Crystal record: W2VCN2 (Amm2)

This crystal was modelled from Ta2VCN2 (Amm2; itself made from TaN by substitution) by replacing Ta by W.

Method
VASP relaxed the cell in PBE, with PBE PAW potentials (C, N, V_sv, W_sv), a 520 eV cutoff, Gaussian smearing of 0.1 eV. A copy was also relaxed with the machine-learned potential PET-OMat-S.

Computing times, on virtual CPUs of a shared server
Method | k-points | One run
PBE (VASP) | 13×9×9 | 90 s on 2 CPUs
LAK (VASP) | 13×9×9 | 4 min on 2 CPUs
PET-OMat-S | n/a | under 1 s on 1 CPU
One run is the wall time to compute the 6-atom cell from scratch, at fixed geometry with those k-points, plus any analysis of its bands, orbitals and charges, which differs between methods.

The density of states is a broadened average over interpolated bands, and can be 20% or more from the value at the Fermi level itself. The formation energy's elemental references include diamond-cubic C.

Properties
Property | Method and value
Formation energy (eV/atom) | PBE gives −0.296, PET-OMat-S gives −0.334
Volume per atom (Å³) | PBE gives 10.67, PET-OMat-S gives 10.60
Bulk modulus (GPa) | PET-OMat-S gives 324
Density of states at E_F (states/eV per atom) | PBE gives 0.46

It has no band gap in PBE, and the states at the Fermi level are mainly V d and W d. Local-orbital optB88-vdW in the program SIESTA disagrees on the formation energy, giving −0.569 eV/atom.

Stability
At 0 K, PET-OMat-S finds no imaginary vibration in a supercell of 48 atoms.

Structure
The crystal is orthorhombic (Amm2). Its primitive cell in POSCAR format:
W2VCN2
1.0
2.8557 0 0
0 4.4561 2.5144
0 -4.4561 2.5144
C N V W
1 2 1 2
Direct
0 0.3789 0.3789
0 0.0025 0.6254
0 0.6254 0.0025
0 0.9939 0.9939
0.5 0.6641 0.3351
0.5 0.3351 0.6641